Relaxed structures: ZnF2

Hydrostatic pressure was applied to ZnF2. The atoms and the lattice relaxed at each pressure.

ZnF2 (P42/mnm), relaxed in AM05 (Quantum ESPRESSO):
{"group": "P4_2/mnm", "cell": {"a": 4.737, "c": 3.138}, "sites": [["F", "4f", 0.1955, 0.8045, 0.5], ["Zn", "2a", 0, 0, 0]]}

ZnF2 (P42/mnm), relaxed in MS2 (VASP):
{"group": "P4_2/mnm", "cell": {"a": 4.726, "c": 3.132}, "sites": [["F", "4f", 0.1967, 0.8033, 0.5], ["Zn", "2a", 0, 0, 0]]}

ZnF2 (P42/mnm), at 3 GPa, relaxed in PBEsol (GPAW):
{"group": "P4_2/mnm", "cell": {"a": 4.668, "c": 3.117}, "sites": [["F", "4f", 0.1968, 0.8032, 0.5], ["Zn", "2a", 0, 0, 0]]}

ZnF2 (P42/mnm), at 3 GPa, relaxed in AM05 (Quantum ESPRESSO):
{"group": "P4_2/mnm", "cell": {"a": 4.683, "c": 3.127}, "sites": [["F", "4f", 0.1963, 0.8037, 0.5], ["Zn", "2a", 0, 0, 0]]}

ZnF2 (P42/mnm), at 3 GPa, relaxed in MS2 (VASP):
{"group": "P4_2/mnm", "cell": {"a": 4.68, "c": 3.122}, "sites": [["F", "4f", 0.197, 0.803, 0.5], ["Zn", "2a", 0, 0, 0]]}

ZnF2 (P42/mnm), at 3 GPa, relaxed in LDA (CP2K):
{"group": "P4_2/mnm", "cell": {"a": 4.601, "c": 3.099}, "sites": [["F", "4f", 0.197, 0.803, 0.5], ["Zn", "2a", 0, 0, 0]]}

ZnF2 (P42/mnm), at 6 GPa, relaxed in PBEsol (GPAW):
{"group": "P4_2/mnm", "cell": {"a": 4.625, "c": 3.104}, "sites": [["F", "4f", 0.1972, 0.8028, 0.5], ["Zn", "2a", 0, 0, 0]]}

ZnF2 (P42/mnm), at 6 GPa, relaxed in AM05 (Quantum ESPRESSO):
{"group": "P4_2/mnm", "cell": {"a": 4.636, "c": 3.115}, "sites": [["F", "4f", 0.1968, 0.8032, 0.5], ["Zn", "2a", 0, 0, 0]]}

ZnF2 (P42/mnm), at 6 GPa, relaxed in MS2 (VASP):
{"group": "P4_2/mnm", "cell": {"a": 4.634, "c": 3.114}, "sites": [["F", "4f", 0.1971, 0.8029, 0.5], ["Zn", "2a", 0, 0, 0]]}

ZnF2 (P42/mnm), at 6 GPa, relaxed in LDA (CP2K):
{"group": "P4_2/mnm", "cell": {"a": 4.562, "c": 3.088}, "sites": [["F", "4f", 0.1972, 0.8028, 0.5], ["Zn", "2a", 0, 0, 0]]}

ZnF2 (P42/mnm), at 9 GPa, relaxed in PBEsol (GPAW):
{"group": "P4_2/mnm", "cell": {"a": 4.586, "c": 3.093}, "sites": [["F", "4f", 0.1974, 0.8026, 0.5], ["Zn", "2a", 0, 0, 0]]}

ZnF2 (P42/mnm), at 9 GPa, relaxed in AM05 (Quantum ESPRESSO):
{"group": "P4_2/mnm", "cell": {"a": 4.595, "c": 3.104}, "sites": [["F", "4f", 0.1971, 0.8029, 0.5], ["Zn", "2a", 0, 0, 0]]}

ZnF2 (P42/mnm), at 9 GPa, relaxed in MS2 (VASP):
{"group": "P4_2/mnm", "cell": {"a": 4.593, "c": 3.106}, "sites": [["F", "4f", 0.1972, 0.8028, 0.5], ["Zn", "2a", 0, 0, 0]]}

ZnF2 (P42/mnm), at 9 GPa, relaxed in LDA (CP2K):
{"group": "P4_2/mnm", "cell": {"a": 4.528, "c": 3.078}, "sites": [["F", "4f", 0.1973, 0.8027, 0.5], ["Zn", "2a", 0, 0, 0]]}

ZnF2 (P42/mnm), at 12 GPa, relaxed in PBEsol (GPAW):
{"group": "P4_2/mnm", "cell": {"a": 4.551, "c": 3.082}, "sites": [["F", "4f", 0.1975, 0.8025, 0.5], ["Zn", "2a", 0, 0, 0]]}

ZnF2 (P42/mnm), at 12 GPa, relaxed in AM05 (Quantum ESPRESSO):
{"group": "P4_2/mnm", "cell": {"a": 4.558, "c": 3.094}, "sites": [["F", "4f", 0.1973, 0.8027, 0.5], ["Zn", "2a", 0, 0, 0]]}

ZnF2 (P42/mnm), at 12 GPa, relaxed in MS2 (VASP):
{"group": "P4_2/mnm", "cell": {"a": 4.557, "c": 3.095}, "sites": [["F", "4f", 0.1974, 0.8026, 0.5], ["Zn", "2a", 0, 0, 0]]}

ZnF2 (P42/mnm), at 12 GPa, relaxed in LDA (CP2K):
{"group": "P4_2/mnm", "cell": {"a": 4.496, "c": 3.069}, "sites": [["F", "4f", 0.1973, 0.8027, 0.5], ["Zn", "2a", 0, 0, 0]]}
